Crystal record: MgRePd6 (I4mm)

This crystal was derived from MgMnPd6 (I4mm) by replacing Mn by Re.

Method
VASP relaxed the cell in r2SCAN, with PBE PAW potentials (Mg, Pd, Re), a 500 eV cutoff, Gaussian smearing of 0.1 eV. That geometry also served for BEEF-vdW (VASP). A copy was also relaxed with PBEsol (VASP) and the machine-learned potential PET-OMat-S.

Computing times, on virtual CPUs of a shared AMD EPYC server
Method | k-points | One run
r2SCAN (VASP) | 10×10×10 | not given
r2SCAN (GPAW) | 10×10×10 | 43 min on 8 CPUs
PBEsol (VASP) | 10×10×10 | not given
BEEF-vdW (VASP) | 10×10×10 | not given
r2SCAN+rVV10 (VASP) | 10×10×10 | not given
PET-OMat-S | n/a | under 1 s on 1 CPU
PBEsol+DMFT (w2dynamics) | 10×10×10 | not given
One run is the wall time to compute the 8-atom cell from scratch, at fixed geometry with those k-points, plus any analysis of its bands, orbitals and charges, which differs between methods. DMFT's k-points and times are for primitive cells, which can have fewer atoms, and one run covers its bands and all the iterations of its loop.

BEEF-vdW is a GGA with nonlocal correlation for dispersion forces, fitted with surface chemistry in mind. The density of states is a broadened average over interpolated bands, and can be 20% or more from the value at the Fermi level itself.

Structure
data_MgRePd6
_symmetry_space_group_name_H-M 'I4mm'
_symmetry_Int_Tables_number 107
_cell_length_a 3.9
_cell_length_b 3.9
_cell_length_c 15.744
_cell_angle_alpha 90
_cell_angle_beta 90
_cell_angle_gamma 90
loop_
_atom_site_label
_atom_site_fract_x
_atom_site_fract_y
_atom_site_fract_z
Mg1 0 0 0.0049
Re1 0 0 0.7491
Pd1 0 0 0.4985
Pd2 0 0 0.2515
Pd3 0 0.5 0.3703
Pd4 0 0.5 0.1312

Stability
At 0 K, PET-OMat-S finds no imaginary vibration in a supercell of 32 atoms.

Properties
Property | r2SCAN | PBEsol | PET-OMat-S | BEEF-vdW
Formation energy (eV/atom) | −0.149 | −0.173 | −0.174 | n/a
Volume per atom (Å³) | 14.97 | 14.65 | 15.33 | n/a
Bulk modulus (GPa) | n/a | n/a | 157 | n/a
Density of states at E_F (states/eV per atom) | 0.76 | 0.80 | n/a | 0.83

It has no band gap in r2SCAN, and the states at the Fermi level are mainly Pd d and Re d. Dynamical mean-field theory (PBEsol+DMFT in w2dynamics; U = 5.1 eV and J = 0.7 eV on Pd d) describes the paramagnet at 600 K. Such results depend on U and J. The paramagnet is a Fermi liquid. It has a mass enhancement of 1.0 and no large unscreened d moment.